SnPb2SiO8 (Cmmm)

This crystal was built from SnGe2SiO8 (Cmmm; itself made from GeO2 by substitution) by replacing Ge by Pb.

Method
The geometry is from r2SCAN (our DFT code, 500 eV cutoff) under symmetry constraints. Single-point runs followed with the hybrid HSE06 (our DFT code).

Computing times, on virtual CPUs of a shared AMD EPYC server
Method | k-points | One run
r2SCAN (our DFT code) | 6×6×5 | 36 s on 1 CPU
mBJ (VASP) | 6×6×5 | not given
TM (VASP) | 6×6×5 | not given
HSE06 (our DFT code) | 4×4×3 | 61 s on 1 CPU
HISS+SOC (our DFT code) | 4×4×3 | 2.7 min on 4 CPUs
One run is the wall time to compute the 12-atom cell from scratch, at fixed geometry with those k-points, plus any analysis of its bands, orbitals and charges, which differs between methods.

Spin-orbit coupling is left out of the properties listed below, though the crystal holds Pb. For the thermal conductivity, force constants were fitted to randomly displaced supercells, with k-meshes of their own, for the phonons' Boltzmann equation with three-phonon, four-phonon and isotope scattering. The crystal is perfect, ordered and at its 0 K volume, and conduction and scattering by electrons are left out. With r2SCAN or PBEsol, half of about 90 measured crystals came within a fifth and nine in ten within a factor of 2, not counting the softest and most anharmonic, for which no value is given. A random alloy can conduct several times less than an ordered one, and tens of times less if its masses differ widely.

Properties
Band gap (eV): r2SCAN gives 0.23, HSE06 gives 1.27
Formation energy (eV/atom): r2SCAN gives −1.551
Volume per atom (Å³): r2SCAN gives 11.82
Mean lattice thermal conductivity at 300 K (W/(m K)): r2SCAN gives 12.6

The r2SCAN gap is so narrow that the bands may be crossed or inverted. The hybrid HISS+SOC in our DFT code disagrees on the band gap, giving 2.23 eV.

Stability
At 0 K, r2SCAN finds no imaginary vibration at the zone centre.

Structure
The crystal is orthorhombic (Cmmm). Its primitive cell in POSCAR format:
SnPb2SiO8
1.0
3.3384 -3.3609 0
3.3384 3.3609 0
0 0 6.3209
O Si Pb Sn
8 1 2 1
Direct
0.3237 0.6763 0.7778
0.7711 0.7711 0
0.6763 0.3237 0.7778
0.2289 0.2289 0
0.3237 0.6763 0.2222
0.7999 0.7999 0.5
0.6763 0.3237 0.2222
0.2001 0.2001 0.5
0.5 0.5 0
0 0 0.7617
0 0 0.2383
0.5 0.5 0.5